Computed properties of IrRh5Sn8 (P-1)

IrRh5Sn8 was modelled from Rh3Sn4 (C2/m) by replacing 16.7% of the Rh by Ir in an ordered pattern.

The DFT code relaxed the cell in PBEsol, with the DFT code's soft PAW datasets, plane waves to 420 eV, Gaussian smearing of 0.1 eV. A copy was also relaxed with the hybrid HSE06, the machine-learned potential SevenNet-0 and r2SCAN.

Computing times, on virtual CPUs of a shared AMD EPYC server
Method | k-points | One run
PBEsol | 5×5×5 | 2.3 min on 1 CPU
r2SCAN | 5×5×5 | 65 s on 2 CPUs
HSE06 | 5×5×5 | 79 s on 8 CPUs
SevenNet-0 | n/a | under 1 s on 1 CPU
One run is the wall time to compute the 14-atom cell from scratch, at fixed geometry with those k-points, plus any analysis of its bands, orbitals and charges, which differs between methods.

HSE06 tends to make a metal's bands too wide and its moments too large, so a GGA is often nearer to measurement. The density of states is a broadened average over interpolated bands, and can be 20% or more from the value at the Fermi level itself.

Method | Formation energy (eV/atom) | Volume per atom (Å³) | Bulk modulus (GPa) | Density of states within 0.4 eV of E_F (states/eV per atom)
PBEsol | −0.407 | 19.61 | n/a | 0.54
HSE06 | −0.517 | 19.78 | n/a | 0.39
SevenNet-0 | −0.478 | 20.39 | 119 | n/a
r2SCAN | −0.379 | 20.01 | n/a | 0.49

It has no band gap in PBEsol, and the states at the Fermi level are mainly Rh d and Sn p. It has none in HSE06 either.

At 0 K, SevenNet-0 finds no imaginary vibration at the zone centre.

data_IrRh5Sn8
_symmetry_space_group_name_H-M 'P-1'
_symmetry_Int_Tables_number 2
_cell_length_a 6.64
_cell_length_b 6.774
_cell_length_c 6.779
_cell_angle_alpha 105.58
_cell_angle_beta 109
_cell_angle_gamma 92.78
loop_
_atom_site_label
_atom_site_fract_x
_atom_site_fract_y
_atom_site_fract_z
Ir1 0 0 0
Rh1 0 0.5 0.5
Rh2 0.5903 0.0604 0.7337
Rh3 0.5883 0.5608 0.2342
Sn1 0.645 0.3176 0.5045
Sn2 0.6443 0.8173 0.0061
Sn3 0.1324 0.1298 0.4383
Sn4 0.8668 0.3723 0.0635